EuMg2AgSi (I4mm)

This crystal was modelled from BaMg2AuSi (I4mm) by replacing Au by Ag, then replacing Ba by Eu.

The geometry is from PBEsol (VASP, 520 eV cutoff) under symmetry constraints. Single-point runs followed with PBEsol+SOC (VASP). Values from the machine-learned potential SevenNet-0 follow a separate relaxation.

Computing times, on virtual CPUs of a shared Intel Xeon server
Method | k-points | One run
PBEsol (VASP) | 9×9×9 | 2.3 min on 8 CPUs
PBEsol+SOC (VASP) | 9×9×9 | 16 min on 8 CPUs
r2SCAN (VASP) | 9×9×9 | 5 min on 8 CPUs
SevenNet-0 | n/a | under 1 s on 1 CPU
One run is the wall time to compute the 5-atom cell from scratch, at fixed geometry with those k-points, plus any analysis of its bands, orbitals and charges, which differs between methods.

PBEsol: Without U the 4f levels lie too near the Fermi level. PBEsol+SOC: Without U the 4f levels lie too near the Fermi level; the spins' axis needn't be the easy one; such a functional's orbital moments tend to be too small, by 30 to 50% in metallic Fe and Co and several times over in CoO; the orbital moments and any gap depend on which of an open shell's states the run finds, which needn't be the lowest. Bulk EuMg2AgSi was computed with parallel spins. At its relaxed geometry under PBEsol, the lower of two antiparallel starts ends within 15 meV per magnetic atom, so the true order is left open.

Property | Method and value
Formation energy (eV/atom) | PBEsol gives −0.354, SevenNet-0 gives −0.306
Spin moment per atom (μB) | PBEsol gives 1.38, PBEsol+SOC gives 1.37
Volume per atom (Å³) | PBEsol gives 21.88, SevenNet-0 gives 23.03
Bulk modulus (GPa) | SevenNet-0 gives 47

It has no band gap in PBEsol, and the states at the Fermi level are mainly Eu f.

At 0 K, SevenNet-0 finds no imaginary vibration in a supercell of 80 atoms.

The crystal is tetragonal (I4mm). Its primitive cell in POSCAR format:
EuMg2AgSi
1.0
-2.1484 2.1395 -5.9495
-2.1395 -2.1484 -5.9495
-4.2879 -0.0088 0
Mg Si Eu Ag
2 1 1 1
Direct
0.7387 0.7387 0.7613
0.2387 0.2387 0.2613
0.5963 0.5963 0.4037
0.0074 0.0074 0.9926
0.3875 0.3875 0.6125